Relaxed structures: In4PAs2Sb

In In4PAs2Sb, every As atom was replaced by N or Bi. Each began in the structure of In4PAs2Sb, and the atoms and the lattice relaxed within its symmetry.

In4PAs2Sb (P-4m2), relaxed in optB88-vdW (VASP):
{"group": "P-4m2", "cell": {"a": 4.412, "c": 12.44}, "sites": [["As", "2f", 0.5, 0.5, 0.2366], ["In", "2g", 0, 0.5, 0.1139], ["In", "2g", 0, 0.5, 0.6405], ["P", "1a", 0, 0, 0], ["Sb", "1d", 0, 0, 0.5]]}

In4PAs2Sb (P-4m2), relaxed in r2SCAN+D4 (our DFT code):
{"group": "P-4m2", "cell": {"a": 4.353, "c": 12.261}, "sites": [["As", "2f", 0.5, 0.5, 0.2366], ["In", "2g", 0, 0.5, 0.1142], ["In", "2g", 0, 0.5, 0.6407], ["P", "1a", 0, 0, 0], ["Sb", "1d", 0, 0, 0.5]]}

In4PAs2Sb (P-4m2), relaxed in MS-B86bl (VASP):
{"group": "P-4m2", "cell": {"a": 4.383, "c": 12.419}, "sites": [["As", "2f", 0.5, 0.5, 0.2371], ["In", "2g", 0, 0.5, 0.1145], ["In", "2g", 0, 0.5, 0.6403], ["P", "1a", 0, 0, 0], ["Sb", "1d", 0, 0, 0.5]]}

In4PAs2Sb (P-4m2), relaxed in HSE06 (our DFT code):
{"group": "P-4m2", "cell": {"a": 4.363, "c": 12.305}, "sites": [["As", "2f", 0.5, 0.5, 0.2369], ["In", "2g", 0, 0.5, 0.1143], ["In", "2g", 0, 0.5, 0.6403], ["P", "1a", 0, 0, 0], ["Sb", "1d", 0, 0, 0.5]]}

In4PN2Sb (P-4m2), relaxed in PBEsol (our DFT code):
{"group": "P-4m2", "cell": {"a": 3.865, "c": 11.674}, "sites": [["In", "2g", 0, 0.5, 0.135], ["In", "2g", 0, 0.5, 0.675], ["N", "2f", 0.5, 0.5, 0.2328], ["P", "1a", 0, 0, 0], ["Sb", "1d", 0, 0, 0.5]]}

In4PN2Sb (P-4m2), relaxed in optB88-vdW (VASP):
{"group": "P-4m2", "cell": {"a": 3.913, "c": 11.865}, "sites": [["In", "2g", 0, 0.5, 0.1341], ["In", "2g", 0, 0.5, 0.675], ["N", "2f", 0.5, 0.5, 0.2321], ["P", "1a", 0, 0, 0], ["Sb", "1d", 0, 0, 0.5]]}

In4PN2Sb (P-4m2), relaxed in MS-B86bl (VASP):
{"group": "P-4m2", "cell": {"a": 3.913, "c": 11.722}, "sites": [["In", "2g", 0, 0.5, 0.1353], ["In", "2g", 0, 0.5, 0.6735], ["N", "2f", 0.5, 0.5, 0.2333], ["P", "1a", 0, 0, 0], ["Sb", "1d", 0, 0, 0.5]]}

In4PN2Sb (P-4m2), relaxed in HSE06 (our DFT code):
{"group": "P-4m2", "cell": {"a": 3.897, "c": 11.53}, "sites": [["In", "2g", 0, 0.5, 0.1363], ["In", "2g", 0, 0.5, 0.6728], ["N", "2f", 0.5, 0.5, 0.2338], ["P", "1a", 0, 0, 0], ["Sb", "1d", 0, 0, 0.5]]}

In4PBi2Sb (P-4m2), relaxed in PBEsol (our DFT code):
{"group": "P-4m2", "cell": {"a": 4.564, "c": 12.919}, "sites": [["Bi", "2f", 0.5, 0.5, 0.2376], ["In", "2g", 0, 0.5, 0.1029], ["In", "2g", 0, 0.5, 0.6279], ["P", "1a", 0, 0, 0], ["Sb", "1d", 0, 0, 0.5]]}

In4PBi2Sb (P-4m2), relaxed in optB88-vdW (VASP):
{"group": "P-4m2", "cell": {"a": 4.629, "c": 13.123}, "sites": [["Bi", "2f", 0.5, 0.5, 0.2377], ["In", "2g", 0, 0.5, 0.1033], ["In", "2g", 0, 0.5, 0.6281], ["P", "1a", 0, 0, 0], ["Sb", "1d", 0, 0, 0.5]]}

In4PBi2Sb (P-4m2), relaxed in r2SCAN+D4 (our DFT code):
{"group": "P-4m2", "cell": {"a": 4.57, "c": 12.948}, "sites": [["Bi", "2f", 0.5, 0.5, 0.2377], ["In", "2g", 0, 0.5, 0.1033], ["In", "2g", 0, 0.5, 0.628], ["P", "1a", 0, 0, 0], ["Sb", "1d", 0, 0, 0.5]]}

In4PBi2Sb (P-4m2), relaxed in MS-B86bl (VASP):
{"group": "P-4m2", "cell": {"a": 4.598, "c": 13.074}, "sites": [["Bi", "2f", 0.5, 0.5, 0.239], ["In", "2g", 0, 0.5, 0.105], ["In", "2g", 0, 0.5, 0.6272], ["P", "1a", 0, 0, 0], ["Sb", "1d", 0, 0, 0.5]]}

In4PBi2Sb (P-4m2), relaxed in HSE06 (our DFT code):
{"group": "P-4m2", "cell": {"a": 4.579, "c": 12.984}, "sites": [["Bi", "2f", 0.5, 0.5, 0.238], ["In", "2g", 0, 0.5, 0.1037], ["In", "2g", 0, 0.5, 0.6279], ["P", "1a", 0, 0, 0], ["Sb", "1d", 0, 0, 0.5]]}
